Relaxed structures: CuAsSe

One point defect at a time was put into CuAsSe: Cu vacancy; Se vacancy; Cu interstitial. The perfect cell has 24 atoms. Its lattice was held, and the atoms relaxed.

CuAsSe (Pnma), relaxed in r2SCAN+SOC (our DFT code):
{"group": "Pnma", "cell": {"a": 11.742, "b": 3.932, "c": 5.57}, "sites": [["As", "4c", 0.0157, 0.25, 0.3597], ["Cu", "4c", 0.1683, 0.25, 0.0871], ["Se", "4c", 0.167, 0.75, 0.8419]]}

CuAsSe (Pnma), relaxed in vdW-DF-C09 (SIESTA):
{"group": "Pnma", "cell": {"a": 11.728, "b": 3.978, "c": 5.566}, "sites": [["As", "4c", 0.0194, 0.25, 0.3609], ["Cu", "4c", 0.172, 0.25, 0.0828], ["Se", "4c", 0.1668, 0.75, 0.8473]]}

A neutral Cu vacancy in CuAsSe (Pnma), 24-atom cell, relaxed in r2SCAN (our DFT code):
23
Lattice="0 3.9318 5.5703 0 -3.9318 5.5703 11.741 0 0" pbc="T T T"
As 0.287 0.983 1.926
Se 3.902 0.983 1.893
Cu 7.9 0.983 2.313
Cu 3.825 -0.943 3.292
As 11.604 -0.936 3.552
Se 7.825 -0.984 3.669
Se 1.921 -1.064 4.745
Se 1.921 3.03 4.745
As 5.667 -0.993 4.793
As 5.667 2.959 4.793
Cu 9.778 -0.983 5.069
Cu 9.778 2.949 5.069
Cu 1.978 0.983 5.967
As 6.043 -2.949 6.408
Se 9.839 -2.949 6.448
As 6.014 0.983 6.369
Se 9.785 0.983 6.44
Se 3.874 0.983 7.501
As 0.193 0.983 7.561
Cu 7.846 0.983 7.87
Cu 3.825 -1.023 8.862
As 11.604 -1.03 9.122
Se 7.825 -0.981 9.24

A neutral Cu vacancy in CuAsSe (Pnma), 24-atom cell, relaxed in PBEsol (our DFT code):
23
Lattice="0 3.9349 5.5034 0 -3.9349 5.5034 11.6328 0 0" pbc="T T T"
As 0.344 0.984 1.874
Se 3.814 0.984 1.883
Cu 7.844 0.984 2.284
Cu 3.763 -0.944 3.252
As 11.494 -0.929 3.497
Se 7.764 -0.984 3.605
Se 1.906 -1.09 4.738
As 5.595 -0.992 4.735
As 5.595 2.96 4.735
Se 1.906 3.057 4.738
Cu 9.682 -0.983 5.012
Cu 9.682 2.95 5.012
Cu 1.981 0.984 5.872
As 5.981 -2.951 6.335
Se 9.76 -2.951 6.345
As 5.969 0.984 6.298
Se 9.69 0.984 6.341
Se 3.821 0.984 7.44
As 0.216 0.984 7.466
Cu 7.791 0.984 7.786
Cu 3.763 -1.024 8.755
As 11.494 -1.039 9.001
Se 7.764 -0.983 9.109

A neutral Cu vacancy in CuAsSe (Pnma), 24-atom cell, relaxed in r2SCAN+SOC (our DFT code):
23
Lattice="0 3.9322 5.5701 0 -3.9322 5.5701 11.7424 0 0" pbc="T T T"
As 0.286 0.983 1.928
Se 3.901 0.983 1.893
Cu 7.899 0.983 2.313
Cu 3.826 -0.943 3.292
As 11.606 -0.937 3.553
Se 7.827 -0.985 3.669
Se 1.924 -1.064 4.746
Se 1.924 3.03 4.746
As 5.668 -0.994 4.792
As 5.668 2.96 4.792
Cu 9.78 -0.984 5.069
Cu 9.78 2.95 5.069
Cu 1.977 0.983 5.968
As 6.042 -2.949 6.408
Se 9.839 -2.949 6.448
As 6.014 0.983 6.367
Se 9.784 0.983 6.439
Se 3.874 0.983 7.502
As 0.192 0.983 7.559
Cu 7.845 0.983 7.868
Cu 3.826 -1.023 8.862
As 11.606 -1.029 9.123
Se 7.827 -0.981 9.239

A neutral Cu vacancy in CuAsSe (Pnma), 24-atom cell, relaxed in vdW-DF-C09 (SIESTA):
23
Lattice="0 3.9779 5.5658 0 -3.9779 5.5658 11.7279 0 0" pbc="T T T"
As 0.417 0.994 1.891
Se 3.784 0.994 1.88
Cu 7.937 0.994 2.289
Cu 3.744 -0.936 3.303
As 11.588 -0.94 3.532
Se 7.822 -0.991 3.631
As 5.617 -0.998 4.788
As 5.617 2.987 4.788
Se 1.905 -1.159 4.858
Se 1.905 3.148 4.858
Cu 9.748 -0.999 5.063
Cu 9.748 2.988 5.063
Cu 2.043 0.994 5.885
As 6.02 -2.983 6.409
Se 9.875 -2.983 6.405
As 6.033 0.994 6.38
Se 9.787 0.994 6.394
As 0.258 0.994 7.54
Se 3.852 0.994 7.552
Cu 7.89 0.994 7.875
Cu 3.744 -1.053 8.869
As 11.588 -1.049 9.098
Se 7.822 -0.998 9.197

A neutral Se vacancy in CuAsSe (Pnma), 24-atom cell, relaxed in r2SCAN (our DFT code):
23
Lattice="0 3.9318 5.5703 0 -3.9318 5.5703 11.741 0 0" pbc="T T T"
As 0.182 0.983 2.001
Cu 7.758 0.983 2.184
Cu 3.968 -1.431 3.506
Se 7.896 -0.954 3.627
As 11.561 -0.988 3.555
Se 1.998 -0.937 4.653
Se 1.998 2.903 4.653
As 5.803 -1.079 4.851
As 5.803 3.045 4.851
Cu 9.772 -0.999 5.081
Cu 9.772 2.965 5.081
Cu 1.644 -2.949 5.786
Cu 1.924 0.983 6.048
As 6.142 0.983 6.313
Se 9.766 -2.949 6.45
Se 9.796 0.983 6.425
As 5.793 -2.949 6.501
Se 3.933 0.983 7.331
As 0.176 0.983 7.573
Cu 7.882 0.983 7.896
As 11.561 -0.978 9.126
Cu 3.968 -0.535 9.076
Se 7.896 -1.012 9.198

A neutral Se vacancy in CuAsSe (Pnma), 24-atom cell, relaxed in PBEsol (our DFT code):
23
Lattice="0 3.9349 5.5034 0 -3.9349 5.5034 11.6328 0 0" pbc="T T T"
As 0.194 0.984 1.976
Cu 7.705 0.984 2.189
Cu 3.923 -1.461 3.465
As 11.435 -0.986 3.507
Se 7.836 -0.958 3.564
Se 1.983 -0.932 4.609
Se 1.983 2.899 4.609
As 5.743 -1.094 4.806
As 5.743 3.062 4.806
Cu 9.669 -0.998 5.039
Cu 9.669 2.966 5.039
Cu 1.627 -2.951 5.676
Cu 1.907 0.984 5.956
As 6.113 0.984 6.221
Se 9.698 0.984 6.328
Se 9.661 -2.951 6.355
As 5.737 -2.951 6.456
Se 3.893 0.984 7.228
As 0.188 0.984 7.494
Cu 7.827 0.984 7.813
As 11.435 -0.981 9.01
Cu 3.923 -0.506 8.968
Se 7.836 -1.009 9.067

A neutral Se vacancy in CuAsSe (Pnma), 24-atom cell, relaxed in r2SCAN+SOC (our DFT code):
23
Lattice="0 3.9322 5.5701 0 -3.9322 5.5701 11.7424 0 0" pbc="T T T"
As 0.182 0.983 2.001
Cu 7.76 0.983 2.185
Cu 3.969 -1.432 3.507
Se 7.897 -0.955 3.627
As 11.562 -0.988 3.555
Se 1.998 -0.937 4.654
Se 1.998 2.903 4.654
As 5.804 -1.08 4.851
As 5.804 3.047 4.851
Cu 9.774 -1 5.08
Cu 9.774 2.966 5.08
Cu 1.643 -2.949 5.786
Cu 1.923 0.983 6.049
As 6.142 0.983 6.312
Se 9.767 -2.949 6.449
Se 9.796 0.983 6.424
As 5.795 -2.949 6.501
Se 3.933 0.983 7.33
As 0.175 0.983 7.573
Cu 7.882 0.983 7.893
As 11.562 -0.978 9.125
Cu 3.969 -0.534 9.077
Se 7.897 -1.011 9.197

A neutral Se vacancy in CuAsSe (Pnma), 24-atom cell, relaxed in vdW-DF-C09 (SIESTA):
23
Lattice="0 3.9779 5.5658 0 -3.9779 5.5658 11.7279 0 0" pbc="T T T"
As 0.214 0.994 2.018
Cu 7.676 0.994 2.156
Cu 3.954 -1.253 3.35
As 11.533 -0.996 3.587
Se 7.9 -0.945 3.6
Se 2.039 -0.939 4.68
Se 2.039 2.928 4.68
As 5.752 -1.066 4.827
As 5.752 3.055 4.827
Cu 9.73 -1.012 5.124
Cu 9.73 3.001 5.124
Cu 1.765 -2.983 5.821
Cu 1.946 0.994 6.051
As 6.191 0.994 6.299
Se 9.724 -2.983 6.449
Se 9.782 0.994 6.418
As 5.651 -2.983 6.517
Se 3.95 0.994 7.347
As 0.212 0.994 7.605
Cu 7.91 0.994 7.945
Cu 3.954 -0.736 8.916
Se 7.9 -1.044 9.166
As 11.533 -0.993 9.153

A neutral Cu interstitial in CuAsSe (Pnma), 24-atom cell, relaxed in r2SCAN (our DFT code):
25
Lattice="0 3.9318 5.5703 0 -3.9318 5.5703 11.741 0 0" pbc="T T T"
Se 3.936 0.974 1.876
As 0.158 0.983 2.051
Cu 7.845 0.986 2.3
Cu 3.941 -0.983 3.265
As 11.545 -0.983 3.564
Se 7.838 -0.983 3.661
Se 1.981 -0.983 4.627
Se 1.923 2.949 4.679
As 5.705 -0.983 4.8
As 5.693 2.949 4.834
Cu 9.765 -0.983 5.069
Cu 9.682 2.949 5.154
Cu 1.955 -2.955 6.038
Cu 1.955 0.989 6.038
As 6.096 -2.94 6.317
As 6.096 0.974 6.317
Se 9.766 -2.927 6.456
Se 9.766 0.961 6.456
Se 3.936 0.992 7.446
Cu 1.839 -0.983 7.53
As 0.158 0.983 7.622
Cu 7.845 0.98 7.871
Cu 3.944 -0.983 8.861
Se 7.811 -0.983 9.242
As 11.439 -0.983 9.153

A neutral Cu interstitial in CuAsSe (Pnma), 24-atom cell, relaxed in PBEsol (our DFT code):
25
Lattice="0 3.9349 5.5034 0 -3.9349 5.5034 11.6328 0 0" pbc="T T T"
Se 3.898 0.974 1.869
As 0.178 0.98 2.029
Cu 7.794 0.986 2.294
Cu 3.895 -0.984 3.204
As 11.428 -0.984 3.531
Se 7.778 -0.984 3.599
Se 1.98 -0.984 4.594
Se 1.906 2.951 4.634
As 5.64 -0.984 4.744
As 5.616 2.951 4.775
Cu 9.658 -0.984 5.03
Cu 9.566 2.951 5.116
Cu 1.96 -2.962 5.949
Cu 1.96 0.995 5.949
As 6.063 -2.946 6.24
As 6.063 0.979 6.24
Se 9.671 -2.929 6.362
Se 9.671 0.962 6.362
Cu 1.781 -0.984 7.419
Se 3.898 0.993 7.373
As 0.178 0.988 7.532
Cu 7.794 0.982 7.798
Cu 3.882 -0.984 8.732
As 11.307 -0.984 9.042
Se 7.742 -0.984 9.111

A neutral Cu interstitial in CuAsSe (Pnma), 24-atom cell, relaxed in r2SCAN+SOC (our DFT code):
25
Lattice="0 3.9322 5.5701 0 -3.9322 5.5701 11.7424 0 0" pbc="T T T"
Se 3.937 0.974 1.877
As 0.157 0.984 2.051
Cu 7.846 0.986 2.299
Cu 3.942 -0.983 3.265
As 11.547 -0.983 3.564
Se 7.84 -0.983 3.659
Se 1.983 -0.983 4.628
Se 1.923 2.949 4.681
As 5.706 -0.983 4.799
As 5.693 2.949 4.834
Cu 9.766 -0.983 5.067
Cu 9.682 2.949 5.152
Cu 1.955 -2.954 6.039
Cu 1.955 0.988 6.039
As 6.097 -2.94 6.316
As 6.097 0.974 6.316
Se 9.767 -2.927 6.454
Se 9.767 0.961 6.454
Se 3.937 0.992 7.447
Cu 1.838 -0.983 7.532
As 0.157 0.982 7.621
Cu 7.846 0.98 7.87
Cu 3.944 -0.983 8.862
Se 7.811 -0.983 9.241
As 11.44 -0.983 9.153

A neutral Cu interstitial in CuAsSe (Pnma), 24-atom cell, relaxed in vdW-DF-C09 (SIESTA):
25
Lattice="0 3.9779 5.5658 0 -3.9779 5.5658 11.7279 0 0" pbc="T T T"
Se 3.927 0.998 1.903
As 0.193 0.997 2.049
Cu 7.872 1.009 2.34
Cu 3.908 -0.994 3.216
Se 7.834 -0.994 3.617
As 11.504 -0.994 3.565
Se 1.995 -0.994 4.652
Se 1.914 2.983 4.686
As 5.663 -0.994 4.789
As 5.643 2.983 4.86
Cu 9.718 -0.994 5.08
Cu 9.626 2.983 5.203
Cu 1.987 -3 6
Cu 1.987 1.011 6
As 6.132 -2.964 6.316
As 6.132 0.975 6.316
Se 9.745 -2.951 6.425
Se 9.745 0.962 6.425
Cu 1.856 -0.994 7.459
Se 3.927 0.991 7.469
As 0.193 0.992 7.615
Cu 7.872 0.98 7.906
Cu 3.917 -0.994 8.849
As 11.37 -0.994 9.145
Se 7.798 -0.994 9.226
